Relaxed structures: HfTiO4

One point defect at a time was put into HfTiO4: O vacancy (next to 2 Ti); Hf vacancy; Ti-on-Hf antisite. The perfect cell has 24 atoms. Its lattice was held, and the atoms relaxed.

HfTiO4 (Pmc21), relaxed in PBE (VASP):
{"group": "Pmc2_1", "cell": {"a": 3.903, "b": 9.342, "c": 6.21}, "sites": [["Hf", "2b", 0.5, 0.3771, 0.0039], ["O", "2a", 0, 0.0017, 0.7456], ["O", "2a", 0, 0.3146, 0.9814], ["O", "2b", 0.5, 0.1488, 0.0041], ["O", "2b", 0.5, 0.4837, 0.2702], ["Ti", "2a", 0, 0.1027, 0.9947]]}

A neutral O vacancy (next to 2 Ti) in HfTiO4 (Pmc21), 24-atom cell, relaxed in PBE (VASP):
23
Lattice="-3.9032 0 -6.21 3.9032 0 -6.21 0 -9.3417 0" pbc="T T T"
Ti 0 -8.396 -12.408
O 0 -6.441 -12.315
O 0 -9.255 -10.803
O 0 -2.951 -9.254
Ti 0 -0.955 -9.295
O -1.927 -1.352 -9.195
O 1.927 -1.352 -9.195
O -2.031 -4.699 -7.792
O 2.031 -4.699 -7.792
O -1.927 -7.988 -6.331
O 1.927 -7.988 -6.331
Ti 0 -8.383 -6.212
O 0 -6.388 -6.236
Hf -1.955 -5.831 -6.225
Hf 1.955 -5.831 -6.225
O -1.956 -4.641 -4.687
O 1.956 -4.641 -4.687
O 0 -0.076 -4.702
O 0 -2.901 -3.186
Hf -1.95 -3.509 -3.109
Hf 1.95 -3.509 -3.109
Ti 0 -0.945 -3.1
O 0 -0.008 -1.54

A neutral Ti-on-Hf antisite in HfTiO4 (Pmc21), 24-atom cell, relaxed in PBE (VASP):
24
Lattice="-3.9032 0 -6.21 3.9032 0 -6.21 0 -9.3417 0" pbc="T T T"
O 0 -6.378 -12.417
O -0.007 -0.025 -10.875
Hf -1.952 -3.549 -9.313
Ti 1.952 -3.498 -9.313
O 0.043 -2.982 -9.312
Ti 0.014 -1.005 -9.316
O 1.952 -4.58 -7.857
O -0.007 -0.024 -7.76
O -1.952 -4.663 -7.716
Hf 1.952 -5.776 -6.284
Ti 0 -8.388 -6.211
O -1.952 -7.917 -6.178
O 1.952 -7.917 -6.247
O 0 -6.378 -6.207
Hf -1.952 -5.776 -6.133
O 1.952 -4.664 -4.7
O 0.007 -0.025 -4.665
O -1.952 -4.581 -4.559
O -0.043 -2.982 -3.102
O -1.952 -1.447 -3.108
O 1.952 -1.447 -3.107
Ti -0.014 -1.005 -3.106
O 0.007 -0.024 -1.55
Ti 0 -8.388 -0.001
